Tetragonal ZrIr2Cu from first principles

ZrIr2Cu was built from ZrIr2Ni (P4/mmm) by replacing Ni by Cu.

How was it computed?
We optimised the atoms and lattice with plane-wave r2SCAN, keeping the symmetry. For comparison we relaxed it with the hybrid HSE06.

Computing times, on virtual CPUs of a shared Intel Xeon server
Method | k-points | One run
r2SCAN | 10×10×11 | 64 s on 1 CPU
r2SCAN+rVV10 | 10×10×11 | 37 s on 1 CPU
HSE06 | 8×8×9 | 54 s on 4 CPUs
HSE12s | 8×8×9 | 60 s on 4 CPUs
One run is the wall time to compute the 4-atom cell from scratch, at fixed geometry with those k-points, plus any analysis of its bands, orbitals and charges, which differs between methods.

The plasma energy is the unscreened one, from the bands' slopes on the Fermi surface, which was sampled on a fine grid of its own, and not on the k-mesh. It is not the plasmon's energy, which is shifted by transitions between bands. Among metals that have been measured, Drude fits to optical data mostly come within 10% of such values for simple and noble metals. They are up to about 40% lower for transition metals and their compounds, and lower still for strongly correlated ones. The mean over directions is a root mean square. Spin-orbit coupling can matter with Ir: in tests on metals with 5d elements, it lowered the plasma energy by 5% typically and 17% at most. The resistivity is only the part that phonons cause in a perfect, ordered crystal, by the Boltzmann equation with harmonic phonons and no thermal expansion. In tests, half of 74 compounds measured 1.1 to 2 times r2SCAN's value, or 1.2 to 2.1 times PBEsol's, in part from their defects. A quarter measured more, carbides often several times as much, and a few about a third less than was computed. Spin-orbit coupling is left out, and can matter with Ir: in tests with Ta, W, Re, Ir and Pt, leaving it out put the resistivity 4 to 36% low. The mean over directions is the inverse of the mean conductivity, and is near a polycrystal's value. HSE06 tends to make a metal's bands too wide and its moments too large, so a GGA is often nearer to measurement.

Where are the atoms?
{"space_group": "P4/mmm (No. 123)", "abc_angstrom": [3.999, 3.999, 3.761], "angles": [90, 90, 90], "sites": [["Cu", "1c", 0.5, 0.5, 0], ["Zr", "1a", 0, 0, 0], ["Ir", "2e", 0, 0.5, 0.5]]}

What does the calculation predict?
Property | Method and value
Formation energy (eV/atom) | r2SCAN gives −0.594, HSE06 gives −0.622
Volume per atom (Å³) | r2SCAN gives 15.03, HSE06 gives 14.94
Resistivity from phonons at 300 K (mean over directions), in μΩ cm | r2SCAN gives 23.1
Drude plasma energy (mean over directions), in eV | r2SCAN gives 4.60

It has no band gap in r2SCAN, and the states at the Fermi level are mainly Ir d. It has none in HSE06 or HSE12s either.

What is known of its stability?
At 0 K, r2SCAN finds no imaginary vibration in a supercell of 144 atoms.